Relaxed structures: Ta2Co

In Ta2Co, every Ta atom was replaced by V, Mo or Hf. Each began in the structure of Ta2Co, and the atoms and the lattice relaxed within its symmetry.

Ta2Co (I4/mcm), relaxed in rVV10 (VASP):
{"group": "I4/mcm", "cell": {"a": 6.169, "c": 5.008}, "sites": [["Co", "4a", 0, 0, 0.25], ["Ta", "8h", 0.161, 0.339, 0.5]]}

Ta2Co (I4/mcm), relaxed in r2SCAN-L (VASP):
{"group": "I4/mcm", "cell": {"a": 6.106, "c": 4.97}, "sites": [["Co", "4a", 0, 0, 0.25], ["Ta", "8h", 0.1613, 0.3387, 0.5]]}

V2Co (I4/mcm), relaxed in rVV10 (VASP):
{"group": "I4/mcm", "cell": {"a": 5.698, "c": 4.733}, "sites": [["Co", "4a", 0, 0, 0.25], ["V", "8h", 0.1559, 0.3441, 0]]}

V2Co (I4/mcm), relaxed in LAK (VASP):
{"group": "I4/mcm", "cell": {"a": 5.702, "c": 4.777}, "sites": [["Co", "4a", 0, 0, 0.25], ["V", "8h", 0.1577, 0.3423, 0]]}

V2Co (I4/mcm), relaxed in r2SCAN-L (VASP):
{"group": "I4/mcm", "cell": {"a": 5.652, "c": 4.704}, "sites": [["Co", "4a", 0, 0, 0.25], ["V", "8h", 0.1565, 0.3435, 0]]}

Mo2Co (I4/mcm), relaxed in rVV10 (VASP):
{"group": "I4/mcm", "cell": {"a": 5.985, "c": 4.812}, "sites": [["Co", "4a", 0, 0, 0.25], ["Mo", "8h", 0.1566, 0.3434, 0.5]]}

Mo2Co (I4/mcm), relaxed in LAK (VASP):
{"group": "I4/mcm", "cell": {"a": 5.981, "c": 4.844}, "sites": [["Co", "4a", 0, 0, 0.25], ["Mo", "8h", 0.1555, 0.3445, 0.5]]}

Mo2Co (I4/mcm), relaxed in r2SCAN-L (VASP):
{"group": "I4/mcm", "cell": {"a": 5.928, "c": 4.776}, "sites": [["Co", "4a", 0, 0, 0.25], ["Mo", "8h", 0.1561, 0.3439, 0.5]]}

Hf2Co (I4/mcm), relaxed in rVV10 (VASP):
{"group": "I4/mcm", "cell": {"a": 6.285, "c": 5.542}, "sites": [["Co", "4a", 0, 0, 0.25], ["Hf", "8h", 0.1745, 0.3255, 0]]}

Hf2Co (I4/mcm), relaxed in LAK (VASP):
{"group": "I4/mcm", "cell": {"a": 6.304, "c": 5.601}, "sites": [["Co", "4a", 0, 0, 0.25], ["Hf", "8h", 0.1773, 0.3227, 0]]}

Hf2Co (I4/mcm), relaxed in r2SCAN-L (VASP):
{"group": "I4/mcm", "cell": {"a": 6.229, "c": 5.512}, "sites": [["Co", "4a", 0, 0, 0.25], ["Hf", "8h", 0.1755, 0.3245, 0]]}

Mo2Co (I4/mcm), held on the lattice of Ta2Co, relaxed in r2SCAN (our DFT code):
{"group": "I4/mcm", "cell": {"a": 6.079, "c": 4.966}, "sites": [["Co", "4a", 0, 0, 0.25], ["Mo", "8h", 0.1558, 0.3442, 0]]}

Mo2Co (I4/mcm), held on the lattice of Ta2Co, relaxed in rVV10 (VASP):
{"group": "I4/mcm", "cell": {"a": 6.169, "c": 5.008}, "sites": [["Co", "4a", 0, 0, 0.25], ["Mo", "8h", 0.1566, 0.3434, 0.5]]}

Mo2Co (I4/mcm), held on the lattice of Ta2Co, relaxed in LAK (VASP):
{"group": "I4/mcm", "cell": {"a": 6.163, "c": 5.051}, "sites": [["Co", "4a", 0, 0, 0.25], ["Mo", "8h", 0.1536, 0.3464, 0]]}

Mo2Co (I4/mcm), held on the lattice of Ta2Co, relaxed in r2SCAN-L (VASP):
{"group": "I4/mcm", "cell": {"a": 6.106, "c": 4.97}, "sites": [["Co", "4a", 0, 0, 0.25], ["Mo", "8h", 0.1554, 0.3446, 0.5]]}

Mo2Co (I4/mcm), held on the lattice of Ta2Co, relaxed in HSE06 (our DFT code):
{"group": "I4/mcm", "cell": {"a": 6.044, "c": 5.008}, "sites": [["Co", "4a", 0, 0, 0.25], ["Mo", "8h", 0.1526, 0.3474, 0]]}
